Tetragonal InSi2SbO8 from first principles

This crystal was derived from InSi2VO8 (I-4m2; itself made from HfSiO4 by substitution) by replacing V by Sb.

How was it computed?
We optimised the atoms and lattice with plane-wave PBEsol in VASP, keeping the symmetry. We then ran the hybrid HSE06 (VASP) on the result. For comparison we relaxed it with the machine-learned potential PET-MAD-S 1.6.

Computing times, on virtual CPUs of a shared server
Method | k-points | One run
PBEsol (VASP) | 6×6×6 | 3 min on 1 CPU
LAK (VASP) | 6×6×6 | 15 min on 1 CPU
HSE06 (VASP) | 3×3×3 | 19 min on 2 CPUs
PET-MAD-S 1.6 | n/a | 1.1 s on 1 CPU
One run is the wall time to compute the 12-atom cell from scratch, at fixed geometry with those k-points, plus any analysis of its bands, orbitals and charges, which differs between methods.

In PBEsol, the valence edge lies off the points of symmetry and was only roughly located, which at times puts the hole mass 10% or more off.

Where are the atoms?
The crystal is tetragonal (I-4m2). Its primitive cell in extended XYZ format, in Å:
12
Lattice="-3.2719 3.2719 3.015 3.2719 -3.2719 3.015 3.2719 3.2719 -3.015" pbc="T T T"
O 3.272 2.016 -1.057
O 4.446 0 0.361
O 2.098 0 0.361
O 0 1.256 1.958
O 2.016 3.272 1.057
O 3.272 1.174 2.654
O 3.272 -1.174 2.654
O 1.256 0 4.072
Si 3.272 0 1.508
Si 0 0 3.015
Sb 0 3.272 1.508
In 0 0 0

In has 8 O at 2.13 to 2.33 Å; Si has 4 O at 1.64 Å; Sb has 8 O at 2.07 to 2.21 Å.

What is known of its stability?
At 0 K, PET-MAD-S 1.6 finds no imaginary vibration at the zone centre.

What does the calculation predict?
Property | Method and value
Band gap (eV) | PBEsol gives 1.19, HSE06 gives 2.89
Formation energy (eV/atom) | PBEsol gives −2.067
Volume per atom (Å³) | PBEsol gives 10.76, PET-MAD-S 1.6 gives 10.70
Bulk modulus (GPa) | PET-MAD-S 1.6 gives 204
Harmonic-mean electron mass (m_e) | PBEsol gives 0.290
Harmonic-mean hole mass (m_e) | PBEsol gives 2.44

In PBEsol the gap is nearly direct; the valence edge is mainly O p; the conduction edge is mainly Sb s and O s.